Relaxed structures: C

The amount of P in strained C was varied, by putting it in place of one C atom in cells of 54, 32 and 16 atoms. In each cell the atoms and the lattice normal to the strained plane relaxed.

P substituting for C in C (R-3m), under +0.5% of biaxial strain in the (111) plane, 1.85% P, relaxed in PBEsol (GPAW):
{"group": "R3m", "cell": {"a": 7.583, "c": 18.643}, "sites": [["C", "3a", 0, 0, 0.0834], ["C", "3a", 0, 0, 0.1667], ["C", "3a", 0, 0, 0.4166], ["C", "3a", 0, 0, 0.5], ["C", "3a", 0, 0, 0.8414], ["C", "9b", 0.0899, 0.5449, 0.3861], ["C", "9b", 0.1079, 0.5539, 0.3044], ["C", "9b", 0.1108, 0.5554, 0.6389], ["C", "9b", 0.1109, 0.2218, 0.3886], ["C", "9b", 0.1109, 0.2218, 0.3054], ["C", "9b", 0.1109, 0.5555, 0.7222], ["C", "9b", 0.2212, 0.4423, 0.5293], ["C", "9b", 0.2218, 0.4435, 0.2777], ["C", "9b", 0.2218, 0.1109, 0.1946], ["C", "9b", 0.222, 0.111, 0.2777], ["C", "9b", 0.2221, 0.4441, 0.6111], ["C", "9b", 0.2221, 0.4443, 0.1945], ["C", "18c", 0.0005, 0.3375, 0.7498], ["C", "18c", 0.0007, 0.3339, 0.8335], ["P", "3a", 0, 0, 0.7504]]}

P substituting for C in C (R-3m), under +0.5% of biaxial strain in the (111) plane, 3.12% P, relaxed in PBEsol (GPAW):
{"group": "R3m", "cell": {"a": 10.11, "c": 6.275}, "sites": [["C", "3a", 0, 0, 0.474], ["C", "9b", 0.0006, 0.5003, 0.5037], ["C", "9b", 0.0842, 0.1683, 0.4104], ["C", "9b", 0.0843, 0.1686, 0.1648], ["C", "9b", 0.1667, 0.3334, 0.0829], ["C", "9b", 0.1697, 0.0849, 0.0873], ["C", "9b", 0.1832, 0.0916, 0.8428], ["C", "18c", 0.0803, 0.4129, 0.4176], ["C", "18c", 0.0851, 0.4162, 0.1661], ["P", "3a", 0, 0, 0.7475]]}

P substituting for C in C (R-3m), under +0.5% of biaxial strain in the (111) plane, 6.25% P, relaxed in PBEsol (GPAW):
{"group": "R3m", "cell": {"a": 5.055, "c": 12.842}, "sites": [["C", "3a", 0, 0, 0.2407], ["C", "3a", 0, 0, 0.7513], ["C", "3a", 0, 0, 0.8749], ["C", "9b", 0.0004, 0.5002, 0.8743], ["C", "9b", 0.0224, 0.5112, 0.7538], ["C", "9b", 0.167, 0.3339, 0.7089], ["C", "9b", 0.1677, 0.3354, 0.5832], ["P", "3a", 0, 0, 0.3723]]}
